Relaxed structures: BaCuO6I

The amount of S in BaCuO6I was varied, by putting it in place of one O atom in cells of 72, 36 and 9 atoms. In each cell the atoms and the lattice relaxed.

BaCuO6I (P312), spin-polarized, relaxed in r2SCAN+D3(BJ):
{"group": "P312", "cell": {"a": 5.143, "c": 5.772}, "sites": [["Ba", "1c", "1/3", "2/3", 0], ["Cu", "1b", 0, 0, 0.5], ["I", "1f", "2/3", "1/3", 0.5], ["O", "6l", 0.3484, 0.0562, 0.3126]]}

BaCuO6I (P312), spin-polarized, relaxed in HSE06:
{"group": "P312", "cell": {"a": 5.141, "c": 5.793}, "sites": [["Ba", "1c", "1/3", "2/3", 0], ["Cu", "1b", 0, 0, 0.5], ["I", "1f", "2/3", "1/3", 0.5], ["O", "6l", 0.3494, 0.057, 0.3149]]}

S substituting for O in BaCuO6I (P312), 2.08% S, spin-polarized, relaxed in r2SCAN:
72
Lattice="5.1553 8.996 -0.0712 -10.3202 0.0054 0.15 -0.1639 0.0049 11.6349" pbc="T T T"
Ba 0 8.993 0.016
Ba 5.048 8.987 -0.044
Ba -7.703 4.533 0.113
O -1.586 2.692 1.743
O 0.581 4.575 1.719
O -4.513 4.587 1.833
O -6.617 6.214 1.836
O -1.531 6.21 1.817
O 0.938 7.239 1.822
O -2.004 0.054 1.924
O -4.092 1.703 1.868
O -6.785 2.733 1.889
O -4.188 7.276 1.877
O -7.067 0.071 1.964
O -9.231 1.648 1.952
Cu 0.07 3.005 2.843
I -2.524 1.578 2.914
Cu -5.119 3.039 2.936
I -5.105 6.004 2.93
I 0.018 5.965 2.866
Cu 2.611 7.418 2.875
Cu -2.534 7.506 2.949
I -7.681 1.507 3.012
O -3.397 2.919 3.915
O -0.595 4.537 3.93
O 1.601 6.029 3.879
O -0.949 1.758 3.955
O -5.729 4.584 4.013
O -3.561 6.18 4.007
O -6.015 7.208 4.05
O -0.863 7.184 4.007
O -6.132 1.739 4.068
O -8.598 2.771 4.071
O -8.243 0.099 4.165
S 2.007 8.958 4.468
Ba -0.086 0.005 5.825
Ba -7.755 4.493 5.923
Ba -2.613 4.521 5.85
Ba -0.607 8.965 5.96
O 0.391 4.633 7.591
O 3.415 6.186 7.607
O -1.728 6.294 7.64
O -4.321 1.606 7.721
O 0.783 1.711 7.695
O -7.048 2.674 7.748
O -1.881 2.75 7.675
O -4.778 4.55 7.666
O -4.454 7.23 7.738
O 0.736 7.319 7.652
O -7.497 0.07 7.827
O -2.068 0.08 7.753
Cu -0.217 3.063 8.727
I -0.179 6.054 8.707
Cu 2.421 7.512 8.715
I -2.76 1.494 8.779
Cu -5.36 2.958 8.781
I -5.352 5.958 8.799
Cu -2.815 7.504 8.83
I -7.999 1.523 8.916
O -3.708 2.733 9.846
O 1.456 2.809 9.812
O -0.813 4.629 9.766
O 1.359 6.199 9.783
O -1.104 7.268 9.829
O -3.31 0.074 9.904
O -6.415 1.68 9.923
O -1.236 1.772 9.865
O -5.953 4.524 9.86
O -3.794 6.123 9.852
O -6.247 7.179 9.932
O -8.578 0.106 10.025
Ba -2.7 4.486 11.644

S substituting for O in BaCuO6I (P312), 2.08% S, spin-polarized, relaxed in r2SCAN+D3(BJ):
72
Lattice="5.1407 8.9735 -0.0697 -10.2913 0.0057 0.1478 -0.1619 0.0055 11.5698" pbc="T T T"
Ba 0.003 8.971 0.016
Ba 5.022 8.964 -0.043
Ba -7.679 4.527 0.112
O -1.581 2.679 1.729
O 0.574 4.56 1.699
O -4.502 4.579 1.815
O -6.599 6.207 1.818
O -1.531 6.196 1.801
O 0.935 7.221 1.807
O -7.043 0.069 1.949
O -2.003 0.05 1.913
O -9.206 1.641 1.932
O -4.084 1.7 1.854
O -6.766 2.727 1.869
O -4.175 7.265 1.863
Cu 0.068 2.994 2.825
I 0.016 5.947 2.848
I -2.52 1.572 2.903
Cu -5.105 3.034 2.917
I -5.091 5.993 2.912
Cu 2.601 7.399 2.865
Cu -2.526 7.489 2.934
I -7.659 1.505 2.992
O -0.945 1.753 3.941
O -3.39 2.916 3.898
O -0.598 4.521 3.91
O 1.597 6.007 3.86
O -6.112 1.74 4.05
O -5.716 4.574 3.993
O -3.55 6.167 3.99
O -6.001 7.192 4.035
O -0.861 7.163 3.992
O -8.219 0.099 4.147
O -8.576 2.765 4.05
S 2.001 8.934 4.46
Ba -2.599 4.514 5.819
Ba -10.367 0.011 5.939
Ba -7.729 4.478 5.89
Ba -0.613 8.944 5.926
O 0.392 4.626 7.538
O 0.777 1.712 7.649
O -1.874 2.745 7.626
O -4.762 4.533 7.612
O 3.406 6.17 7.561
O -1.721 6.29 7.588
O 0.742 7.309 7.602
O -2.046 0.079 7.71
O -4.306 1.593 7.671
O -7.027 2.663 7.697
O -4.439 7.209 7.69
O -7.486 0.069 7.779
I -2.748 1.49 8.73
Cu -5.344 2.945 8.728
Cu -0.215 3.063 8.677
I -5.333 5.937 8.748
I -0.175 6.046 8.655
Cu 2.421 7.494 8.668
Cu -2.807 7.486 8.784
I -7.979 1.52 8.869
O -0.812 4.624 9.711
O 1.359 6.187 9.733
O -1.229 1.779 9.818
O -3.699 2.725 9.795
O 1.451 2.809 9.764
O -5.935 4.504 9.806
O -3.778 6.101 9.8
O -1.099 7.257 9.777
O -3.29 0.072 9.858
O -6.396 1.675 9.872
O -6.226 7.154 9.885
O -8.557 0.106 9.978
Ba -2.686 4.469 11.58

S substituting for O in BaCuO6I (P312), 2.08% S, spin-polarized, relaxed in HSE06:
72
Lattice="5.1495 8.9693 -0.0713 -10.3067 0.0044 0.1479 -0.1615 0.0033 11.6212" pbc="T T T"
Ba 0.005 8.961 0.018
Ba 5.066 8.951 -0.046
O -1.589 2.723 1.759
O 0.601 4.577 1.759
O -6.562 6.148 1.798
O -1.516 6.194 1.831
O 0.937 7.221 1.844
O -1.998 0.08 1.917
O -9.213 1.664 1.948
O -4.077 1.698 1.88
O -6.77 2.728 1.902
O -4.461 4.551 1.871
O -4.169 7.234 1.868
O -7.068 0.081 1.958
Cu 0.072 3.012 2.847
Cu 2.613 7.366 2.846
I -2.507 1.583 2.895
Cu -5.108 3.021 2.947
I -5.09 5.975 2.916
I 0.017 5.961 2.886
Cu -2.533 7.486 2.939
I -7.674 1.508 3.003
O -0.946 1.754 3.934
O -3.399 2.861 3.94
O -0.606 4.534 3.926
O 1.566 6.042 3.917
O -5.711 4.569 4.004
O -3.566 6.175 4
O -6.017 7.18 4.003
O -0.877 7.179 4
O -8.244 0.106 4.135
O -6.138 1.725 4.058
O -8.587 2.763 4.057
S 2.031 8.938 4.454
Ba -2.626 4.51 5.843
Ba -7.754 4.479 5.913
Ba -5.24 8.963 5.879
Ba -0.586 8.942 5.953
O 0.39 4.61 7.601
O 3.415 6.168 7.599
O -2.092 0.083 7.728
O -4.313 1.62 7.714
O 0.798 1.693 7.682
O -7.036 2.666 7.746
O -1.876 2.741 7.674
O -4.773 4.542 7.674
O -1.726 6.251 7.652
O -4.444 7.202 7.729
O 0.721 7.281 7.652
O -7.465 0.065 7.818
Cu -0.213 3.037 8.715
I -0.18 6.022 8.705
Cu 2.409 7.49 8.694
I -2.76 1.491 8.762
Cu -5.352 2.956 8.777
I -5.35 5.948 8.786
Cu -2.806 7.475 8.813
I -7.979 1.51 8.895
O -1.236 1.743 9.832
O -3.695 2.724 9.827
O 1.456 2.781 9.787
O -5.947 4.524 9.844
O -0.8 4.601 9.759
O -3.804 6.117 9.835
O 1.354 6.178 9.764
O -1.104 7.23 9.816
O -3.319 0.076 9.867
O -6.407 1.672 9.9
O -6.242 7.173 9.894
O -8.558 0.099 9.99
Ba -2.702 4.498 11.626
Ba -7.874 4.505 11.729

S substituting for O in BaCuO6I (P312), 4.17% S, spin-polarized, relaxed in r2SCAN:
36
Lattice="2.4266 4.5396 5.7709 -5.3163 0.0204 5.9669 5.1824 -9.0737 -0.1551" pbc="T T T"
O 3.456 -6.329 1.677
O 0.881 -1.755 1.753
Cu 5.166 -6.046 2.73
I -0.055 -2.997 2.826
Cu 2.544 -1.539 2.818
I 2.514 -7.417 2.874
O 4.125 -7.268 3.862
O 1.663 -6.069 3.871
O 4.618 -4.474 3.903
O -0.705 -4.407 3.913
O 1.499 -2.86 3.89
O 4.214 -1.817 3.887
O 1.913 0.017 3.908
O 1.633 2.685 3.925
O -0.941 -1.778 3.956
S -3.242 -0.002 4.639
Ba 7.051 -4.639 5.768
Ba 2.466 -4.464 5.796
Ba -0.1 -0.004 5.802
Ba -2.689 -4.51 5.862
O 2.932 0.109 7.495
O 0.851 1.809 7.512
O 0.797 -7.418 7.589
O 0.423 -4.425 7.63
O 5.364 -4.423 7.632
O 3.373 -2.744 7.602
O 0.685 -1.756 7.63
O -1.746 -2.862 7.715
O -2.164 0.047 7.705
O -1.924 2.742 7.713
I -0.176 -3.015 8.744
Cu 2.353 -1.422 8.651
I -2.811 1.452 8.769
Cu -0.259 2.978 8.783
O 1.387 -2.779 9.778
O -1.238 1.596 9.799

S substituting for O in BaCuO6I (P312), 4.17% S, spin-polarized, relaxed in PBEsol:
36
Lattice="2.4317 4.5508 5.7025 -5.323 0.0248 5.8908 5.1953 -9.0962 -0.1541" pbc="T T T"
O 3.468 -6.336 1.64
O 0.892 -1.752 1.713
Cu 5.178 -6.063 2.697
I 2.516 -7.434 2.839
I -0.054 -2.999 2.79
Cu 2.554 -1.546 2.788
O 4.136 -7.295 3.832
O 1.659 -6.084 3.851
O 4.636 -4.495 3.882
O -0.716 -4.412 3.882
O 1.505 -2.862 3.869
O -0.948 -1.767 3.922
O 4.22 -1.826 3.866
O 1.922 0.012 3.885
O 1.634 2.695 3.896
S -3.224 -0.021 4.595
Ba 7.082 -4.654 5.696
Ba 2.491 -4.467 5.725
Ba -0.095 0.002 5.73
Ba -2.695 -4.522 5.787
O 2.943 0.111 7.387
O 0.855 1.827 7.391
O 0.799 -7.437 7.474
O 0.432 -4.438 7.512
O 5.359 -4.434 7.5
O 3.371 -2.739 7.492
O 0.691 -1.751 7.519
O -1.75 -2.868 7.603
O -2.159 0.044 7.589
O -1.92 2.751 7.59
I -0.169 -3.023 8.636
Cu 2.359 -1.419 8.551
I -2.814 1.459 8.659
Cu -0.256 2.995 8.664
O 1.402 -2.784 9.678
O -1.232 1.614 9.697

S substituting for O in BaCuO6I (P312), 4.17% S, spin-polarized, relaxed in r2SCAN+D3(BJ):
36
Lattice="2.4212 4.5292 5.7395 -5.2984 0.0232 5.9296 5.1694 -9.0519 -0.1545" pbc="T T T"
O 3.45 -6.315 1.665
O 0.886 -1.748 1.732
Cu 5.156 -6.036 2.713
I -0.055 -2.984 2.804
Cu 2.541 -1.538 2.8
I 2.506 -7.395 2.865
O 4.116 -7.248 3.85
O 1.658 -6.045 3.855
O 4.608 -4.469 3.886
O -0.71 -4.39 3.889
O 1.496 -2.853 3.87
O -0.937 -1.765 3.934
O 4.202 -1.819 3.874
O 1.912 0.012 3.89
O 1.63 2.675 3.907
S -3.233 0.001 4.629
Ba 7.022 -4.632 5.736
Ba -2.678 -4.501 5.825
Ba 2.473 -4.443 5.763
Ba -0.089 -0.001 5.767
O 2.922 0.112 7.443
O 0.798 -7.405 7.536
O 0.851 1.819 7.457
O 0.431 -4.416 7.578
O 5.344 -4.409 7.591
O 3.365 -2.73 7.558
O 0.688 -1.751 7.579
O -1.736 -2.855 7.663
O -2.144 0.045 7.653
O -1.915 2.738 7.659
Cu 2.347 -1.412 8.603
I -0.169 -3.009 8.692
I -2.798 1.448 8.713
Cu -0.259 2.977 8.735
O 1.39 -2.769 9.727
O -1.228 1.595 9.745

S substituting for O in BaCuO6I (P312), 16.7% S, spin-polarized, relaxed in r2SCAN:
9
Lattice="2.6453 4.6661 -0.2258 -5.2762 -0.0086 0.3703 -0.4053 -0.0515 5.9696" pbc="T T T"
Ba 2.271 4.638 0.026
O -1.837 2.727 1.892
O -4.342 1.806 2.044
O -2.318 0.053 2.07
Cu -0.126 3.038 2.905
I -2.769 1.598 3.075
O -1.138 1.678 4.037
O -3.608 2.922 4.152
S -0.91 4.621 4.4

S substituting for O in BaCuO6I (P312), 16.7% S, spin-polarized, relaxed in PBEsol:
9
Lattice="2.6395 4.6555 -0.2252 -5.2799 0 0.3709 -0.4111 -0.0502 5.8987" pbc="T T T"
Ba 2.266 4.628 0.023
O -1.842 2.737 1.855
O -2.32 0.052 2.021
O -4.36 1.813 2.005
Cu -0.13 3.038 2.87
I -2.779 1.6 3.043
O -1.142 1.681 4.017
O -3.622 2.932 4.129
S -0.917 4.597 4.36

S substituting for O in BaCuO6I (P312), 16.7% S, spin-polarized, relaxed in r2SCAN+D3(BJ):
9
Lattice="2.6391 4.6485 -0.2259 -5.2641 -0.0085 0.3712 -0.4086 -0.0513 5.9231" pbc="T T T"
Ba 2.262 4.621 0.027
O -1.829 2.712 1.869
O -2.32 0.047 2.05
O -4.331 1.807 2.02
Cu -0.128 3.027 2.883
I -2.764 1.592 3.054
O -1.133 1.668 4.013
O -3.599 2.916 4.129
S -0.918 4.604 4.375

S substituting for O in BaCuO6I (P312), 16.7% S, spin-polarized, relaxed in HSE06:
9
Lattice="2.6328 4.6506 -0.2191 -5.2714 0.0032 0.3665 -0.4007 -0.0443 5.9676" pbc="T T T"
Ba 2.254 4.618 0.017
O -1.844 2.747 1.909
O -4.321 1.785 2.036
O -2.288 0.071 2.095
Cu -0.135 3.027 2.9
I -2.768 1.611 3.07
O -1.158 1.705 4.041
O -3.626 2.903 4.145
S -3.544 -0.027 4.616
